Relaxed structures from a DFT study of As on O's site in GeO2 (P42/mnm)

They can include metastable forms and reference structures, such as a clean host or a free molecule. Learned potentials proposed many of the starting structures, and made any amorphous part.

A periodic cell (AsGe32O63, charge -1), relaxed in r2SCAN:
96
Lattice="0 8.8233 -5.7402 8.8233 0 -5.7402 -8.8233 0 -5.7402" pbc="T T T"
O 0.732 7.8 -15.685
Ge -0.012 4.443 -14.361
O 3.053 7.51 -14.36
O -1.389 7.475 -14.336
Ge 0.012 8.808 -14.328
O 0.818 3.609 -12.931
O -0.872 5.298 -12.914
Ge -2.215 6.624 -12.904
Ge 2.216 6.627 -12.92
O -3.537 7.939 -12.911
O 0.844 7.937 -12.893
O 5.258 7.951 -12.915
O -1.334 3.06 -11.481
O 3.085 3.215 -11.481
Ge 4.429 4.438 -11.481
Ge -0.012 4.453 -11.481
O -3.061 5.739 -11.481
O 1.371 5.756 -11.481
O -5.667 7.368 -11.482
O 7.368 7.431 -11.481
O -1.351 7.478 -11.481
O 3.064 7.493 -11.482
Ge -0.013 8.819 -11.481
Ge 8.495 8.797 -11.481
O -3.564 3.555 -10.058
Ge -2.215 6.624 -10.058
O -3.536 7.939 -10.051
O 0.844 7.937 -10.07
O -0.965 0.833 -9.96
Ge -2.218 2.235 -10.036
Ge 2.21 2.342 -9.987
O 0.818 3.609 -10.032
O 5.279 3.563 -10.034
O -5.275 5.271 -10.04
O -0.872 5.298 -10.049
O 3.592 5.323 -10.03
Ge -6.637 6.621 -10.039
Ge 2.216 6.627 -10.042
Ge 6.581 6.589 -10.011
O 5.258 7.951 -10.048
O -5.77 3.108 -8.655
Ge -4.378 0.005 -8.611
O -3.044 1.369 -8.623
O 5.78 1.369 -8.599
O -1.349 3.097 -8.606
O 3.053 3.108 -8.568
O 7.474 3.098 -8.616
Ge -4.41 4.421 -8.616
Ge -0.012 4.442 -8.601
Ge 4.414 4.421 -8.607
O -7.436 5.716 -8.592
O -3.067 5.736 -8.631
O 1.387 5.717 -8.63
O 5.757 5.736 -8.591
O -1.389 7.474 -8.626
O 3.053 7.51 -8.603
Ge 0.012 8.808 -8.635
O 1.342 1.343 -8.533
O 0.734 7.801 -7.278
O -0.861 0.856 -7.169
O 3.577 0.877 -7.17
O -5.056 0.951 -7.23
Ge -2.202 2.212 -7.18
Ge 2.192 2.194 -7.155
Ge 6.606 2.235 -7.187
Ge -6.614 2.341 -7.236
O -3.545 3.563 -7.188
O 0.848 3.562 -7.172
O 5.259 3.555 -7.164
O -5.232 5.323 -7.193
O -0.864 5.292 -7.172
O 3.548 5.271 -7.183
Ge -2.242 6.589 -7.211
Ge 2.187 6.621 -7.183
Ge -4.382 0.023 -5.741
Ge 4.407 0.014 -5.741
As -7.13 0.797 -5.742
O -3.003 1.343 -5.741
O 1.342 1.334 -5.741
O 5.779 1.34 -5.741
O -1.347 3.088 -5.741
O 3.051 3.072 -5.741
Ge 0.001 4.417 -5.741
Ge 4.393 4.433 -5.741
O -3.062 5.743 -5.741
O 1.351 5.745 -5.741
O -0.861 0.856 -4.313
O 3.577 0.877 -4.313
O -5.055 0.952 -4.252
Ge -2.201 2.212 -4.302
Ge 2.192 2.194 -4.328
O 0.847 3.563 -4.311
O -0.864 5.292 -4.311
Ge -4.378 0.005 -2.872
O 1.342 1.343 -2.949
O -0.965 0.831 -1.523

A periodic cell (AsGe32O63, charge +1), relaxed in r2SCAN:
96
Lattice="0 8.8233 -5.7402 8.8233 0 -5.7402 -8.8233 0 -5.7402" pbc="T T T"
O 0.866 7.946 -15.756
Ge -0.003 4.442 -14.359
O 1.328 5.813 -14.358
O -1.319 7.397 -14.334
Ge -0.003 8.818 -14.32
O 0.972 3.764 -12.949
O -0.929 5.22 -12.893
Ge -2.214 6.633 -12.901
Ge 2.239 6.642 -12.932
O -3.531 8 -12.911
O 0.892 7.993 -12.909
O 5.304 7.991 -12.924
As 0.733 1.675 -11.479
O -0.914 2.788 -11.481
Ge -4.388 4.404 -11.48
Ge 0.079 4.577 -11.479
O -3.106 5.807 -11.48
O 5.697 5.772 -11.48
O 1.35 5.877 -11.481
O -1.312 7.446 -11.48
O -5.745 7.461 -11.48
O 3.118 7.461 -11.481
Ge 0 8.821 -11.48
Ge 4.42 8.819 -11.481
O -3.443 3.581 -10.078
O -5.275 5.234 -10.056
O -0.929 5.221 -10.067
Ge -2.215 6.633 -10.06
O 0.892 7.993 -10.051
Ge -2.218 2.134 -9.987
O 5.323 3.598 -10.031
O 0.973 3.764 -10.011
O 3.536 5.249 -10.027
Ge -6.599 6.601 -10.046
Ge 2.239 6.641 -10.03
Ge 6.561 6.567 -10.006
O -3.532 8.001 -10.05
O 5.304 7.991 -10.037
O -1.046 0.688 -9.939
Ge 2.299 2.294 -9.949
O 5.677 1.4 -8.653
O -5.676 3.05 -8.678
Ge 4.405 0.002 -8.615
O -3.148 1.4 -8.567
O -1.288 3.01 -8.621
Ge -4.38 4.414 -8.625
Ge -0.003 4.442 -8.602
Ge 4.444 4.415 -8.596
O -3.111 5.78 -8.642
O 1.328 5.813 -8.602
O 5.713 5.78 -8.578
O -1.32 7.397 -8.627
O -5.721 7.462 -8.625
O 3.103 7.462 -8.597
Ge -0.002 8.817 -8.642
O 1.324 1.391 -8.548
O 3.147 3.051 -8.542
Ge -6.524 2.292 -7.273
O -5.32 0.831 -7.166
O -0.901 0.822 -7.158
O 3.55 0.841 -7.166
Ge 6.606 2.135 -7.232
Ge -2.199 2.21 -7.164
O -3.501 3.598 -7.189
O 0.892 3.598 -7.171
O -5.288 5.249 -7.194
O -0.907 5.231 -7.179
O 3.549 5.234 -7.165
Ge -2.263 6.567 -7.215
Ge 2.225 6.6 -7.174
O 0.866 7.946 -7.205
Ge 2.197 2.201 -7.145
O 5.38 3.581 -7.142
Ge -4.407 0.011 -5.74
O -3.101 1.388 -5.74
O 1.317 1.37 -5.74
O 5.774 1.397 -5.74
O -1.315 3.041 -5.74
O 3.105 3.038 -5.741
O -5.659 3.058 -5.74
Ge -4.402 4.423 -5.74
Ge 0.002 4.407 -5.74
O 1.31 5.796 -5.74
O -1.412 7.32 -5.74
Ge -0.137 8.503 -5.741
O -5.321 0.832 -4.315
O -0.901 0.821 -4.322
O 3.55 0.841 -4.315
Ge -2.199 2.21 -4.316
Ge 2.198 2.201 -4.336
O 0.892 3.598 -4.309
O -0.908 5.231 -4.303
Ge 4.405 0.002 -2.866
O 1.324 1.391 -2.933
O -1.288 3.009 -2.859
O -1.044 0.688 -1.541

A periodic cell (AsGe32O63, charge +3), relaxed in r2SCAN:
96
Lattice="0 8.8233 -5.7402 8.8233 0 -5.7402 -8.8233 0 -5.7402" pbc="T T T"
O 0.972 7.993 -15.752
O -1.308 7.455 -14.363
O 0.86 3.471 -12.902
O -0.832 5.248 -12.912
Ge -2.168 6.625 -12.907
Ge 2.208 6.614 -12.913
O -3.537 7.972 -12.919
O 0.878 7.97 -12.909
O 5.307 7.966 -12.916
O -1.332 3.026 -11.481
Ge 0.025 4.406 -11.481
Ge 4.423 4.43 -11.481
Ge -4.416 4.454 -11.481
O 1.361 5.741 -11.481
O -3.037 5.766 -11.481
O -1.321 7.48 -11.481
O 3.066 7.455 -11.482
O -5.813 7.565 -11.482
Ge 4.378 8.76 -11.481
O 0.859 3.471 -10.06
O -3.575 3.581 -10.066
O 5.243 3.555 -10.057
O -0.832 5.248 -10.05
O 3.54 5.255 -10.052
Ge -2.169 6.624 -10.056
O 0.876 7.969 -10.054
Ge -2.255 2.349 -9.955
O -5.229 5.304 -10.048
Ge -6.567 6.567 -10.016
Ge 2.208 6.614 -10.05
Ge 6.601 6.55 -10.021
O -3.538 7.973 -10.044
O 5.307 7.965 -10.046
Ge 2.331 2.3 -9.94
O -0.998 0.951 -9.799
O -5.722 3.109 -8.679
O 7.442 3.154 -8.664
Ge -4.393 0.002 -8.62
Ge 0.007 0.005 -8.559
O -3.132 1.424 -8.576
O 1.386 1.352 -8.613
O 5.691 1.424 -8.647
O -1.381 3.154 -8.558
Ge -4.391 4.447 -8.598
Ge 0.015 4.416 -8.6
Ge 4.434 4.449 -8.624
O -7.464 5.749 -8.603
O -3.048 5.749 -8.636
O 1.362 5.746 -8.619
O 5.777 5.749 -8.587
O -5.719 7.46 -8.59
O -1.31 7.455 -8.601
O 3.103 7.462 -8.632
O 3.102 3.111 -8.542
Ge -6.495 2.296 -7.28
Ge 6.568 2.349 -7.268
O -5.271 0.868 -7.175
O -0.848 0.876 -7.157
O 3.6 0.878 -7.152
Ge -2.2 2.221 -7.156
O -3.58 3.555 -7.165
O 0.87 3.552 -7.175
O 5.249 3.582 -7.155
O -5.285 5.254 -7.171
O -0.825 5.296 -7.165
O 3.596 5.305 -7.174
Ge -2.223 6.55 -7.202
Ge 2.256 6.566 -7.207
O 0.968 7.99 -7.212
Ge 2.216 2.208 -7.143
Ge -4.343 0.021 -5.742
Ge 0.008 0.011 -5.742
As -7.648 0.227 -5.744
Ge 7.716 0.32 -5.741
O 5.967 1.221 -5.741
O 1.367 1.339 -5.741
O -3.058 1.364 -5.741
O -5.798 3.022 -5.741
O -1.35 3.091 -5.741
O 3.074 3.093 -5.741
Ge 0.018 4.418 -5.741
O -3.075 5.739 -5.741
O 1.387 5.771 -5.741
O -1.403 7.405 -5.741
O -5.275 0.868 -4.308
O -0.849 0.876 -4.326
O 3.6 0.878 -4.33
Ge -2.2 2.222 -4.326
Ge 2.216 2.208 -4.338
O 0.87 3.552 -4.306
O -0.826 5.295 -4.317
Ge -4.394 0.002 -2.863
Ge 0.005 0.004 -2.924
O 1.386 1.349 -2.87
Ge 0.015 4.416 -2.882
O -0.998 0.95 -1.683

A periodic cell (AsGe32O63, atomic moments summing to 0.7 μB), relaxed in r2SCAN:
96
Lattice="0 8.8233 -5.7402 8.8233 0 -5.7402 -8.8233 0 -5.7402" pbc="T T T"
O 0.739 7.826 -15.712
O 3.043 7.509 -14.361
O -1.387 7.472 -14.34
Ge 0.007 8.815 -14.329
O 0.847 3.595 -12.93
O -0.858 5.287 -12.914
Ge -2.2 6.622 -12.902
Ge 2.214 6.624 -12.92
O -3.548 7.933 -12.91
O 0.844 7.941 -12.901
O 5.253 7.942 -12.92
O -1.322 3.049 -11.481
O 3.094 3.196 -11.481
Ge -4.416 4.429 -11.481
Ge -0.001 4.444 -11.481
Ge 4.432 4.436 -11.481
O -3.048 5.745 -11.481
O 1.371 5.754 -11.481
O 7.343 7.386 -11.481
O -5.801 7.53 -11.482
O -1.349 7.486 -11.481
O 3.061 7.488 -11.482
Ge 8.502 8.682 -11.481
Ge -0.008 8.818 -11.481
O -3.555 3.558 -10.06
O -5.257 5.305 -10.059
Ge -2.2 6.622 -10.061
O -3.548 7.933 -10.053
O 0.844 7.942 -10.062
O -0.941 0.818 -9.996
Ge -2.216 2.22 -10.041
O 0.847 3.596 -10.032
O 5.274 3.558 -10.029
O -0.859 5.287 -10.049
O 3.586 5.311 -10.025
Ge -6.64 6.62 -10.039
Ge 2.214 6.625 -10.043
Ge 6.567 6.571 -10.003
O 5.253 7.942 -10.043
Ge 2.272 2.368 -9.94
O -5.744 3.123 -8.691
Ge -4.391 0 -8.611
O -3.05 1.356 -8.617
O 5.773 1.357 -8.605
O -1.342 3.081 -8.616
O 7.481 3.08 -8.606
Ge -4.396 4.438 -8.627
Ge -0.008 4.432 -8.602
Ge 4.427 4.438 -8.596
Ge 8.816 4.431 -8.62
O -7.443 5.721 -8.599
O -3.061 5.735 -8.642
O 1.38 5.721 -8.624
O 5.762 5.735 -8.58
O -1.387 7.472 -8.623
O 3.043 7.509 -8.602
Ge 0.007 8.814 -8.634
O 1.358 1.353 -8.543
O 3.079 3.123 -8.531
Ge -6.55 2.367 -7.282
O 0.739 7.827 -7.251
O -5.121 0.922 -7.207
O -0.857 0.86 -7.172
O 3.575 0.873 -7.17
Ge -2.198 2.217 -7.183
Ge 6.607 2.22 -7.181
O -3.549 3.558 -7.193
O 0.849 3.558 -7.17
O 5.269 3.557 -7.162
O -5.238 5.311 -7.197
O -0.867 5.283 -7.176
O 3.567 5.305 -7.163
Ge -2.257 6.571 -7.219
Ge 2.184 6.62 -7.184
Ge 2.193 2.192 -7.143
Ge -4.345 0.02 -5.741
Ge 4.406 0.003 -5.741
As -7.274 0.98 -5.741
O -3.011 1.347 -5.741
O 1.343 1.329 -5.741
O 5.775 1.334 -5.741
O -1.351 3.085 -5.741
O 3.054 3.077 -5.741
Ge -0.002 4.414 -5.741
O -3.072 5.731 -5.741
O 1.354 5.748 -5.741
O -5.122 0.921 -4.276
O -0.857 0.86 -4.311
O 3.575 0.873 -4.312
Ge -2.198 2.216 -4.299
Ge 2.192 2.191 -4.34
O 0.849 3.558 -4.312
O -0.866 5.283 -4.306
Ge -4.391 0 -2.872
O 1.358 1.353 -2.939
O -0.941 0.817 -1.486

A periodic cell (AsGe32O63, charge +2, atomic moments summing to 0.8 μB), relaxed in r2SCAN:
96
Lattice="0 8.8233 -5.7402 8.8233 0 -5.7402 -8.8233 0 -5.7402" pbc="T T T"
O 0.975 8.021 -15.78
O -1.291 7.432 -14.368
Ge -4.372 8.818 -14.36
Ge 0.028 8.81 -14.306
O 0.859 3.49 -12.914
O -0.835 5.24 -12.91
Ge -2.159 6.609 -12.911
Ge 2.217 6.608 -12.914
O 0.881 7.95 -12.9
O -3.503 7.955 -12.925
O 5.323 7.959 -12.915
O -1.325 3.016 -11.481
Ge 0.037 4.4 -11.48
Ge -4.425 4.463 -11.481
O 1.37 5.735 -11.481
O -3.04 5.758 -11.482
O 3.081 7.449 -11.481
O -1.311 7.462 -11.481
O -5.778 7.559 -11.482
Ge 4.393 8.758 -11.481
O -3.578 3.573 -10.07
O 5.259 3.554 -10.056
O -0.836 5.241 -10.052
O 3.546 5.253 -10.05
Ge -2.16 6.609 -10.052
O 0.881 7.95 -10.062
Ge 2.287 2.218 -9.962
Ge -2.251 2.342 -9.956
O 0.857 3.492 -10.047
O -5.245 5.299 -10.042
Ge 6.608 6.539 -10.023
Ge -6.578 6.601 -10.026
Ge 2.217 6.608 -10.048
O -3.504 7.955 -10.037
O 5.322 7.958 -10.047
O -1.017 0.923 -9.786
O -5.73 3.079 -8.653
O 7.453 3.146 -8.661
Ge 0.028 8.808 -8.654
O -3.125 1.427 -8.578
O 5.698 1.427 -8.644
O -1.37 3.146 -8.56
O 3.092 3.078 -8.57
Ge -8.796 4.415 -8.621
Ge -4.405 4.425 -8.597
Ge 0.027 4.416 -8.6
Ge 4.417 4.424 -8.625
O -3.048 5.734 -8.631
O 5.775 5.734 -8.591
O -7.467 5.764 -8.609
O 1.359 5.763 -8.614
O -1.293 7.433 -8.596
O -5.712 7.463 -8.588
O 3.111 7.464 -8.634
Ge -4.372 8.818 -8.603
O 1.38 1.329 -8.548
Ge -6.532 2.219 -7.26
Ge 6.572 2.341 -7.265
O -5.21 0.845 -7.184
O -0.852 0.853 -7.159
Ge -2.188 2.214 -7.157
O -3.564 3.554 -7.166
O 0.883 3.557 -7.173
O 5.245 3.572 -7.152
O -5.278 5.252 -7.172
O -0.822 5.285 -7.163
O 3.578 5.299 -7.181
Ge -2.215 6.54 -7.199
Ge 2.244 6.601 -7.196
O 0.969 8.016 -7.182
O 3.62 0.873 -7.148
Ge 2.226 2.204 -7.145
Ge -4.317 0.001 -5.741
Ge 0.011 0.004 -5.741
Ge 7.76 0.324 -5.74
As -7.644 0.45 -5.74
O 5.976 1.214 -5.741
O 1.374 1.335 -5.74
O -3.039 1.355 -5.741
O -5.787 3.019 -5.741
O -1.331 3.079 -5.741
O 3.081 3.089 -5.741
Ge -4.416 4.398 -5.741
Ge 0.033 4.416 -5.741
O -3.075 5.733 -5.741
O 1.392 5.774 -5.74
O -1.378 7.411 -5.74
O -5.212 0.843 -4.298
O -0.851 0.853 -4.322
O 3.62 0.873 -4.334
Ge -2.188 2.214 -4.325
Ge 2.227 2.203 -4.336
O 0.882 3.556 -4.308
O -0.823 5.284 -4.319
O 1.381 1.328 -2.931
O -1.017 0.923 -1.694

A periodic cell (AsGe32O63, charge +5), relaxed in r2SCAN:
96
Lattice="0 8.8233 -5.7402 8.8233 0 -5.7402 -8.8233 0 -5.7402" pbc="T T T"
O 0.935 7.951 -15.804
O -1.32 7.468 -14.392
O 1.35 5.738 -14.329
O 0.862 3.507 -12.889
O -0.844 5.267 -12.932
Ge -2.166 6.639 -12.908
Ge 2.187 6.619 -12.915
O -3.547 7.994 -12.914
O 0.876 7.987 -12.943
O 5.432 8.072 -12.816
O -1.358 3.118 -11.481
Ge -4.39 4.437 -11.481
Ge 0.006 4.45 -11.482
O -3.044 5.795 -11.481
O 1.337 5.77 -11.481
O 3.069 7.424 -11.482
O -1.322 7.496 -11.481
O -5.909 7.663 -11.482
Ge 4.241 8.785 -11.481
O -0.919 0.9 -10.077
O 0.861 3.506 -10.073
O 5.264 3.558 -10.05
O 3.522 5.236 -10.056
O -5.219 5.309 -10.062
Ge -2.165 6.639 -10.055
O 5.431 8.071 -10.145
Ge -2.206 2.391 -9.978
O -3.545 3.615 -10.043
O -0.844 5.267 -10.031
Ge -6.584 6.5 -9.981
Ge 6.639 6.478 -10.02
Ge 2.187 6.619 -10.048
O -3.547 7.995 -10.048
O 0.876 7.986 -10.02
Ge 2.313 2.361 -9.918
O 1.353 1.371 -8.654
O -5.705 3.106 -8.699
Ge -4.376 0.019 -8.618
Ge -0.018 0.019 -8.622
O -3.077 1.406 -8.61
O 5.746 1.407 -8.612
O -1.315 3.1 -8.575
Ge -8.798 4.404 -8.609
Ge 0.025 4.404 -8.613
Ge -4.385 4.457 -8.596
Ge 4.438 4.458 -8.626
O 1.352 5.737 -8.634
O -3.077 5.793 -8.628
O 5.747 5.794 -8.595
O -5.7 7.449 -8.591
O 3.124 7.45 -8.632
O -1.32 7.467 -8.571
O 3.118 3.107 -8.522
Ge -6.511 2.359 -7.304
O 3.545 0.844 -7.187
O -5.31 0.873 -7.159
O -0.851 0.866 -7.19
Ge -2.176 2.225 -7.168
Ge 6.618 2.392 -7.245
O -3.559 3.558 -7.172
O 0.895 3.555 -7.182
O 5.279 3.615 -7.179
O -5.302 5.236 -7.167
O -0.821 5.239 -7.173
O 3.604 5.309 -7.16
Ge -2.184 6.478 -7.203
Ge 2.24 6.5 -7.242
O 0.934 7.95 -7.16
Ge 2.198 2.208 -7.145
Ge 0.012 0.003 -5.741
As -7.342 0.056 -5.742
Ge -4.282 0.089 -5.741
Ge 7.074 0.125 -5.742
O 1.36 1.335 -5.741
O -3.037 1.398 -5.741
O 5.775 1.398 -5.741
O -5.815 2.995 -5.741
O -1.32 3.069 -5.741
O 3.106 3.054 -5.741
Ge -4.399 4.423 -5.741
Ge 0.038 4.38 -5.741
O -3.08 5.744 -5.741
O 1.4 5.754 -5.741
O -1.25 7.29 -5.742
O 3.545 0.845 -4.295
O -5.312 0.873 -4.323
O -0.851 0.866 -4.293
Ge -2.176 2.225 -4.314
Ge 2.199 2.208 -4.336
O 0.896 3.556 -4.3
O -0.821 5.24 -4.31
Ge -4.376 0.019 -2.864
Ge -0.017 0.018 -2.861
O -1.315 3.1 -2.908
O 1.353 1.371 -2.829
O -0.918 0.902 -1.407

A periodic cell (AsGe32O63, charge +4, atomic moments summing to 0.8 μB), relaxed in r2SCAN:
96
Lattice="0 8.8233 -5.7402 8.8233 0 -5.7402 -8.8233 0 -5.7402" pbc="T T T"
O 0.939 7.957 -15.734
O -1.335 7.464 -14.384
O 0.872 3.511 -12.885
O -0.837 5.267 -12.93
Ge -2.177 6.632 -12.909
Ge 2.197 6.617 -12.918
O -3.56 7.991 -12.903
O 0.868 7.966 -12.923
O 5.442 8.07 -12.81
O -1.363 3.121 -11.484
Ge -4.404 4.439 -11.49
Ge 0.013 4.453 -11.475
O -3.045 5.778 -11.49
O 1.35 5.768 -11.483
O 3.073 7.43 -11.483
O -1.323 7.488 -11.486
O -5.962 7.71 -11.474
Ge 4.246 8.79 -11.477
O -0.926 0.902 -10.057
O 0.846 3.527 -10.07
O -3.548 3.616 -10.05
O -5.218 5.323 -10.07
O 3.546 5.258 -10.064
Ge -2.168 6.636 -10.06
O -3.533 7.966 -10.051
O 5.429 8.071 -10.141
Ge 2.247 2.247 -10.003
Ge -2.207 2.395 -9.974
O 5.283 3.564 -10.049
O -0.849 5.276 -10.031
Ge -6.575 6.537 -9.99
Ge 6.625 6.47 -10.013
Ge 2.2 6.613 -10.049
O 0.883 7.978 -10.031
O -5.703 3.116 -8.705
Ge -4.381 0.021 -8.608
Ge -0.019 0.012 -8.59
O -3.078 1.407 -8.609
O 1.323 1.353 -8.593
O 5.773 1.404 -8.606
O -1.312 3.1 -8.57
O 3.073 3.074 -8.591
Ge -8.788 4.409 -8.606
Ge 0.04 4.406 -8.617
Ge 4.399 4.424 -8.639
Ge -4.384 4.466 -8.603
O -7.46 5.739 -8.597
O 1.376 5.723 -8.641
O -3.07 5.787 -8.628
O 5.737 5.775 -8.589
O -5.687 7.454 -8.581
O -1.33 7.469 -8.578
O 3.139 7.452 -8.639
Ge -6.484 2.374 -7.289
O -5.303 0.888 -7.155
O -0.87 0.854 -7.172
O 3.564 0.851 -7.184
Ge -2.18 2.225 -7.163
Ge 2.201 2.211 -7.165
Ge 6.621 2.397 -7.248
O -3.539 3.568 -7.186
O 0.899 3.564 -7.176
O 5.253 3.595 -7.188
O -0.811 5.247 -7.176
O -5.284 5.256 -7.177
O 3.583 5.302 -7.168
Ge -2.177 6.479 -7.205
Ge 2.232 6.531 -7.237
O 0.932 7.903 -7.242
O -5.757 3.051 -5.76
Ge 0.013 -0.001 -5.734
As -7.521 0.11 -5.721
Ge -4.309 0.082 -5.724
Ge 7.09 0.131 -5.741
O 1.364 1.335 -5.741
O -3.034 1.388 -5.739
O 5.782 1.395 -5.734
O -1.313 3.071 -5.741
O 3.1 3.056 -5.745
Ge -4.399 4.411 -5.748
Ge 0.045 4.389 -5.74
O -3.073 5.738 -5.746
O 1.396 5.766 -5.734
O -1.251 7.289 -5.732
O -5.212 0.87 -4.281
O -0.842 0.865 -4.289
O 3.549 0.851 -4.293
Ge -2.174 2.225 -4.315
Ge 2.194 2.207 -4.335
O 0.896 3.558 -4.3
O -0.82 5.243 -4.306
Ge -4.348 0.015 -2.859
Ge 0 0.002 -2.864
O -1.306 3.106 -2.907
O 1.36 1.379 -2.821
O -0.931 0.901 -1.422

A periodic cell (AsGe32O63, charge +1), relaxed in r2SCAN:
96
Lattice="0 8.8233 -5.7402 8.8233 0 -5.7402 -8.8233 0 -5.7402" pbc="T T T"
O 0.958 8.04 -15.785
O 1.342 5.775 -14.353
O -1.299 7.416 -14.365
Ge -4.376 8.813 -14.355
Ge 0.038 8.794 -14.312
O 0.851 3.524 -12.923
O -0.857 5.241 -12.904
Ge -2.172 6.606 -12.908
Ge 2.209 6.605 -12.915
O 0.869 7.938 -12.888
O -3.494 7.951 -12.926
O 5.311 7.952 -12.912
O -1.326 3.008 -11.477
Ge 0.032 4.406 -11.477
Ge -4.446 4.474 -11.478
O 1.361 5.739 -11.478
O -3.06 5.755 -11.478
O 3.075 7.444 -11.479
O -5.739 7.514 -11.48
O -1.32 7.452 -11.478
Ge -4.33 8.809 -11.478
Ge 4.385 8.755 -11.478
O -3.589 3.571 -10.069
O -0.859 5.243 -10.051
O 0.869 7.937 -10.068
Ge 2.245 2.177 -9.965
Ge -2.261 2.333 -9.956
O 0.849 3.53 -10.031
O 5.26 3.555 -10.049
O -5.276 5.289 -10.032
O 3.537 5.253 -10.046
Ge 6.592 6.533 -10.017
Ge -6.606 6.638 -10.036
Ge -2.174 6.606 -10.048
Ge 2.209 6.604 -10.041
O -3.496 7.951 -10.031
O 5.312 7.952 -10.044
O -1.057 0.886 -9.78
O 7.455 3.132 -8.654
O -3.135 1.43 -8.578
O 5.688 1.429 -8.637
O -5.746 3.058 -8.637
O -1.368 3.131 -8.562
O 3.076 3.058 -8.576
Ge -8.804 4.422 -8.615
Ge -4.43 4.414 -8.594
Ge 0.019 4.423 -8.6
Ge 4.394 4.415 -8.622
O -3.068 5.726 -8.629
O 5.756 5.727 -8.586
O 1.345 5.771 -8.605
O -1.303 7.417 -8.593
O -5.72 7.464 -8.584
O 3.104 7.464 -8.633
Ge -4.377 8.814 -8.602
Ge 0.04 8.79 -8.641
O 1.359 1.329 -8.498
Ge 6.563 2.333 -7.26
O -5.187 0.833 -7.189
O -0.869 0.835 -7.16
Ge -6.571 2.17 -7.247
Ge -2.196 2.205 -7.154
O -3.563 3.556 -7.166
O 0.875 3.567 -7.167
O -5.287 5.253 -7.17
O -0.844 5.275 -7.158
O 3.547 5.29 -7.184
Ge -2.232 6.533 -7.199
Ge 2.214 6.639 -7.183
O 0.948 8.027 -7.177
O 3.616 0.87 -7.141
Ge 2.214 2.203 -7.138
O 5.234 3.571 -7.147
Ge -0.002 -0.001 -5.737
Ge 7.77 0.304 -5.739
As -7.63 0.72 -5.73
O 5.967 1.212 -5.738
O -3.045 1.35 -5.737
O 1.36 1.336 -5.736
O -5.78 3.027 -5.737
O -1.333 3.068 -5.737
O 3.072 3.084 -5.737
Ge -4.44 4.374 -5.737
Ge 0.027 4.419 -5.737
O -3.088 5.729 -5.738
O 1.371 5.78 -5.737
O -1.392 7.407 -5.738
O -5.191 0.832 -4.289
O -0.867 0.835 -4.313
O 3.617 0.869 -4.335
Ge -2.196 2.204 -4.32
Ge 2.215 2.202 -4.334
O 0.876 3.567 -4.306
O -0.844 5.274 -4.317
O 1.362 1.326 -2.972
O -1.053 0.888 -1.696
